CaSrNF (R3m)

This crystal was built from BaSrNF (R3m; itself made from Ba2NF by substitution) by replacing Ba by Ca.

PBEsol: plane-wave DFT (VASP), gave the structure
SevenNet-0: machine-learned potential, relaxed for itself
MS2: meta-GGA DFT (VASP), at the PBEsol geometry

Computing times, on virtual CPUs of a shared server
Method | k-points | One run
PBEsol (VASP) | 11×11×11 | 1.8 min on 1 CPU
MS2 (VASP) | 11×11×11 | 8.7 min on 1 CPU
SevenNet-0 | n/a | under 1 s on 1 CPU
One run is the wall time to compute the 4-atom cell from scratch, at fixed geometry with those k-points, plus any analysis of its bands, orbitals and charges, which differs between methods.

Band gap (eV): PBEsol gives 1.80, MS2 gives 2.02
Formation energy (eV/atom): PBEsol gives −2.016, SevenNet-0 gives −1.958
Volume per atom (Å³): PBEsol gives 16.81, SevenNet-0 gives 17.70
Bulk modulus (GPa): SevenNet-0 gives 59
Harmonic-mean electron mass (m_e): PBEsol gives 0.372

In PBEsol the gap is indirect; the valence edge is mainly N p; the conduction edge is mainly Sr s, N s and Ca s.

At 0 K, SevenNet-0 finds no imaginary vibration in a supercell of 32 atoms.

The crystal is trigonal (R3m). Its primitive cell in POSCAR format:
CaSrNF
1.0
1.8093 3.1338 0
-1.8093 3.1338 0
0 -2.0892 5.9297
N F Sr Ca
1 1 1 1
Direct
0.495 0.495 0.4851
0.0034 0.0034 0.0103
0.241 0.241 0.7229
0.7605 0.7605 0.2816

Sr has 3 F at 2.70 and 3 N at 2.52 Å; Ca has 3 F at 2.64 and 3 N at 2.41 Å.